Relaxed structures: ZrMnZn4

One point defect at a time was put into ZrMnZn4: Mn vacancy; Mn-on-Zn antisite; O interstitial. The perfect cell has 24 atoms. Its lattice was held, and the atoms relaxed.

A neutral Mn vacancy in ZrMnZn4 (F-43m), 24-atom cell, spin-polarized, relaxed in r2SCAN:
{"group": "P-43m", "cell": {"a": 7.129}, "sites": [["Mn", "3c", 0, 0.5, 0.5], ["Zn", "4e", 0.3759, 0.3759, 0.6241], ["Zn", "12i", 0.128, 0.128, 0.6217], ["Zr", "4e", 0.2387, 0.2387, 0.2387]]}

A neutral Mn vacancy in ZrMnZn4 (F-43m), 24-atom cell, spin-polarized, relaxed in PBEsol:
{"group": "P-43m", "cell": {"a": 6.992}, "sites": [["Mn", "3c", 0, 0.5, 0.5], ["Zn", "4e", 0.3754, 0.3754, 0.6246], ["Zn", "12i", 0.1283, 0.1283, 0.6213], ["Zr", "4e", 0.2463, 0.2463, 0.2463]]}

A neutral Mn-on-Zn antisite in ZrMnZn4 (F-43m), 24-atom cell, spin-polarized, relaxed in r2SCAN:
{"group": "R3m", "cell": {"a": 10.083, "c": 12.348}, "sites": [["Mn", "3a", 0, 0, 0.2484], ["Mn", "3a", 0, 0, 0.6256], ["Mn", "9b", 0.167, 0.3341, 0.5838], ["Zn", "9b", 0.0841, 0.1682, 0.7919], ["Zn", "9b", 0.1658, 0.0829, 0.459], ["Zn", "9b", 0.1672, 0.3344, 0.9577], ["Zn", "18c", 0.0847, 0.4174, 0.7917], ["Zr", "3a", 0, 0, 0.9994], ["Zr", "9b", 0.1688, 0.3376, 0.333]]}

A neutral Mn-on-Zn antisite in ZrMnZn4 (F-43m), 24-atom cell, spin-polarized, relaxed in PBEsol:
{"group": "R3m", "cell": {"a": 9.888, "c": 12.111}, "sites": [["Mn", "3a", 0, 0, 0.2478], ["Mn", "3a", 0, 0, 0.6256], ["Mn", "9b", 0.167, 0.3341, 0.5847], ["Zn", "9b", 0.0839, 0.1677, 0.792], ["Zn", "9b", 0.1648, 0.0824, 0.4589], ["Zn", "9b", 0.1674, 0.3348, 0.9577], ["Zn", "18c", 0.0839, 0.4165, 0.7917], ["Zr", "3a", 0, 0, 0.9997], ["Zr", "9b", 0.1706, 0.3413, 0.3323]]}

A neutral O interstitial in ZrMnZn4 (F-43m), 24-atom cell, spin-polarized, relaxed in r2SCAN:
{"group": "Cmm2", "cell": {"a": 10.083, "b": 10.083, "c": 7.129}, "sites": [["Mn", "2a", 0, 0, 0.7518], ["Mn", "2b", 0, 0.5, 0.6967], ["Mn", "4c", 0.25, 0.25, 0.2513], ["O", "2b", 0, 0.5, 0.9701], ["Zn", "4d", 0.1165, 0, 0.1194], ["Zn", "4d", 0.1507, 0.5, 0.1554], ["Zn", "4e", 0, 0.1276, 0.3732], ["Zn", "4e", 0, 0.3748, 0.3759], ["Zn", "8f", 0.1242, 0.255, 0.6248], ["Zn", "8f", 0.2338, 0.1258, 0.8752], ["Zr", "4d", 0.2453, 0, 0.5094], ["Zr", "4e", 0, 0.2795, 0.9959]]}

A neutral O interstitial in ZrMnZn4 (F-43m), 24-atom cell, spin-polarized, relaxed in PBEsol:
{"group": "Cmm2", "cell": {"a": 9.888, "b": 9.888, "c": 6.992}, "sites": [["Mn", "2a", 0, 0, 0.7462], ["Mn", "2b", 0, 0.5, 0.6989], ["Mn", "4c", 0.25, 0.25, 0.2458], ["O", "2b", 0, 0.5, 0.9652], ["Zn", "4d", 0.1166, 0, 0.1196], ["Zn", "4d", 0.1508, 0.5, 0.1574], ["Zn", "4e", 0, 0.1281, 0.3741], ["Zn", "4e", 0, 0.3748, 0.3762], ["Zn", "8f", 0.124, 0.2552, 0.6246], ["Zn", "8f", 0.234, 0.126, 0.8765], ["Zr", "4d", 0.2455, 0, 0.5105], ["Zr", "4e", 0, 0.2763, 0.9989]]}
